Crystal record: Si2Se3S (Cm)

Si2Se3S was modelled from SiSe2 (Ibam) by replacing 25% of the Se by S in an ordered pattern.

We optimised the atoms and lattice with plane-wave PBE+D3(BJ) in GPAW, keeping the symmetry. For comparison we relaxed it with the machine-learned potential PET-OMAD-S+D3(BJ).

Computing times, on virtual CPUs of a shared server
Method | k-points | One run
PBE+D3(BJ) (GPAW) | 6×6×6 | 1.7 min on 2 CPUs
PET-OMAD-S+D3(BJ) | n/a | under 1 s on 1 CPU
One run is the wall time to compute the 6-atom cell from scratch, at fixed geometry with those k-points, plus any analysis of its bands, orbitals and charges, which differs between methods.

The formation energy's elemental references include the S8 molecule. In PBE+D3(BJ), the valence edge lies off the points of symmetry and was only roughly located, which at times puts the hole mass 10% or more off.

{"space_group": "Cm (No. 8)", "abc_angstrom": [11.127, 5.754, 5.695], "angles": [90, 120.55, 90], "sites": [["Si", "4b", 0.4988, 0.253, 0.9959], ["S", "2a", 0.8833, 0, 0.6731], ["Se", "2a", 0.1257, 0, 0.3546], ["Se", "2a", 0.6241, 0, 0.8909], ["Se", "2a", 0.3692, 0, 0.0896]]}

Si has 1 S at 2.16 and 3 Se at 2.29 to 2.30 Å.

At 0 K, PET-OMAD-S+D3(BJ) finds no imaginary vibration in a supercell of 48 atoms. Its PBE+D3(BJ) energy of mixing from SiSe2 and SiS2 in the Ibam structure is +4 meV/atom.

Property | PBE+D3(BJ) | PET-OMAD-S+D3(BJ)
Band gap (eV) | 1.68 | n/a
Formation energy (eV/atom) | −0.464 | −0.447
Volume per atom (Å³) | 26.17 | 24.17
Bulk modulus (GPa) | n/a | 19
Harmonic-mean electron mass (m_e) | 0.654 | n/a
Harmonic-mean hole mass (m_e) | 1.34 | n/a

In PBE+D3(BJ) the gap is indirect; the valence edge is mainly Se p; the conduction edge is mainly Si s and Se p.